Crystal record: HfZr3H8 (I4/mmm)

HfZr3H8 was built from ZrH2 (I4/mmm) by replacing 25% of the Zr by Hf in an ordered pattern.

How was it computed?
Structure relaxed by r2SCAN in the program VASP. Relaxed separately: PBEsol (VASP).

Computing times, on virtual CPUs of a shared Intel Xeon server
Method | k-points | One run
r2SCAN (VASP) | 7×7×7 | 2.5 min on 1 CPU
PBEsol (VASP) | 7×7×7 | 65 s on 1 CPU
LAK (VASP) | 7×7×7 | 4.7 min on 1 CPU
OFR2 (VASP) | 7×7×7 | 2.2 min on 1 CPU
One run is the wall time to compute the 12-atom cell from scratch, at fixed geometry with those k-points, plus any analysis of its bands, orbitals and charges, which differs between methods.

r2SCAN: This metal's shear constants change too much with the k-mesh or smearing to give. The thermal expansion is from quasi-harmonic theory to first order, for the perfect crystal. Against 74 measured crystals, r2SCAN's mean coefficient was typically 10% off, and one time in ten 30% or more. PBEsol's was no worse, at 9% and 21%. The phonons were computed in supercells, with k-meshes of their own and a smearing of 0.3 eV. The learned potential's expansion is only a rough guide: typically 10% off PBEsol's, and at times a third or more. A metal's electrons add a small part, which the learned potential leaves out. The heat capacity is that of harmonic phonons and any free electrons at the static lattice, with the work of expansion. Against 65 measured crystals, the heat capacity in r2SCAN or PBEsol was typically 1.5% off, and one time in ten 5% or more.

Where are the atoms?
The crystal is tetragonal (I4/mmm). Its primitive cell in fractional coordinates:
a, b, c = 4.959, 4.959, 5.619 Å; α, β, γ = 116.18°, 116.18°, 90°
H 0.6301 0.6301 0.7529
H 0.8772 0.3699 0.2471
H 0.1228 0.1228 0.7529
H 0.3699 0.8772 0.2471
H 0.1228 0.6301 0.7529
H 0.3699 0.3699 0.2471
H 0.6301 0.1228 0.7529
H 0.8772 0.8772 0.2471
Hf 0 0 0
Zr 0.25 0.75 0.5
Zr 0.5 0.5 0
Zr 0.75 0.25 0.5

What does the calculation predict?
Formation energy (eV/atom): r2SCAN gives −0.616, PBEsol gives −0.654
Volume per atom (Å³): r2SCAN gives 9.00, PBEsol gives 8.80
Mean linear thermal expansion coefficient at 300 K (10⁻⁶/K): r2SCAN gives 5.59, PBEsol gives 5.47
Heat capacity at constant pressure at 300 K (J/(K·mol of atoms)): r2SCAN gives 10.0, PBEsol gives 9.9

It has no band gap in r2SCAN, and the states at the Fermi level are mainly Zr d and Hf d. The machine-learned potential PET-OMAD-S disagrees on the mean linear thermal expansion coefficient at 300 K, giving 10.55 × 10⁻⁶/K.

What is known of its stability?
At 0 K, r2SCAN finds no imaginary vibration at the zone centre.